Relaxed structures: Hf2ZrSe6

In Hf2ZrSe6, every Zr atom was replaced by Ti, Sn or Pt. Each began in the structure of Hf2ZrSe6, and the atoms and the lattice relaxed within its symmetry.

Hf2ZrSe6 (R-3), relaxed in HSE06+D3 (VASP):
{"group": "R-3", "cell": {"a": 6.492, "c": 18.996}, "sites": [["Hf", "6c", 0, 0, 0.3333], ["Se", "18f", 0, 0.3361, 0.9179], ["Zr", "3a", 0, 0, 0]]}

Hf2ZrSe6 (R-3), relaxed in rev-vdW-DF2 (VASP):
{"group": "R-3", "cell": {"a": 6.485, "c": 18.477}, "sites": [["Hf", "6c", 0, 0, 0.3333], ["Se", "18f", 0, 0.3361, 0.9141], ["Zr", "3a", 0, 0, 0]]}

Hf2ZrSe6 (R-3), relaxed in r2SCAN+D3(BJ) (VASP):
{"group": "R-3", "cell": {"a": 6.508, "c": 18.567}, "sites": [["Hf", "6c", 0, 0, 0.3334], ["Se", "18f", 0.0001, 0.6635, 0.9161], ["Zr", "3a", 0, 0, 0]]}

Hf2TiSe6 (R-3), relaxed in HSE06+D3 (VASP):
{"group": "R-3", "cell": {"a": 6.359, "c": 18.827}, "sites": [["Hf", "6c", 0, 0, 0.3333], ["Se", "18f", 0.0002, 0.6773, 0.0819], ["Ti", "3a", 0, 0, 0]]}

Hf2TiSe6 (R-3), relaxed in rev-vdW-DF2 (VASP):
{"group": "R-3", "cell": {"a": 6.353, "c": 18.327}, "sites": [["Hf", "6c", 0, 0, 0.3332], ["Se", "18f", 0.0003, 0.3239, 0.0857], ["Ti", "3a", 0, 0, 0]]}

Hf2TiSe6 (R-3), relaxed in r2SCAN+D3(BJ) (VASP):
{"group": "R-3", "cell": {"a": 6.379, "c": 18.408}, "sites": [["Hf", "6c", 0, 0, 0.3332], ["Se", "18f", 0.0003, 0.3242, 0.0837], ["Ti", "3a", 0, 0, 0]]}

Hf2SnSe6 (R-3), relaxed in HSE06+D3 (VASP):
{"group": "R-3", "cell": {"a": 6.531, "c": 19.22}, "sites": [["Hf", "6c", 0, 0, 0.3332], ["Se", "18f", 0.0004, 0.3374, 0.0814], ["Sn", "3a", 0, 0, 0]]}

Hf2SnSe6 (R-3), relaxed in rev-vdW-DF2 (VASP):
{"group": "R-3", "cell": {"a": 6.562, "c": 18.55}, "sites": [["Hf", "6c", 0, 0, 0.3332], ["Se", "18f", 0.0006, 0.6587, 0.0859], ["Sn", "3a", 0, 0, 0]]}

Hf2SnSe6 (R-3), relaxed in r2SCAN+D3(BJ) (VASP):
{"group": "R-3", "cell": {"a": 6.546, "c": 18.773}, "sites": [["Hf", "6c", 0, 0, 0.3331], ["Se", "18f", 0.0005, 0.6621, 0.0834], ["Sn", "3a", 0, 0, 0]]}

Hf2PtSe6 (R-3), relaxed in rev-vdW-DF2 (VASP):
{"group": "R-3", "cell": {"a": 6.324, "c": 18.691}, "sites": [["Hf", "6c", 0, 0, 0.333], ["Pt", "3a", 0, 0, 0], ["Se", "18f", 0.0012, 0.6791, 0.0848]]}

Hf2TiSe6 (R-3), held on the lattice of Hf2ZrSe6, relaxed in HSE06+D3 (VASP):
{"group": "R-3", "cell": {"a": 6.492, "c": 18.996}, "sites": [["Hf", "6c", 0, 0, 0.3333], ["Se", "18f", 0.0002, 0.6771, 0.0795], ["Ti", "3a", 0, 0, 0]]}

Hf2TiSe6 (R-3), held on the lattice of Hf2ZrSe6, relaxed in rev-vdW-DF2 (VASP):
{"group": "R-3", "cell": {"a": 6.485, "c": 18.478}, "sites": [["Hf", "6c", 0, 0, 0.3333], ["Se", "18f", 0.0002, 0.324, 0.0834], ["Ti", "3a", 0, 0, 0]]}

Hf2TiSe6 (R-3), held on the lattice of Hf2ZrSe6, relaxed in r2SCAN+D3(BJ) (VASP):
{"group": "R-3", "cell": {"a": 6.508, "c": 18.568}, "sites": [["Hf", "6c", 0, 0, 0.3332], ["Se", "18f", 0.0003, 0.3244, 0.0815], ["Ti", "3a", 0, 0, 0]]}
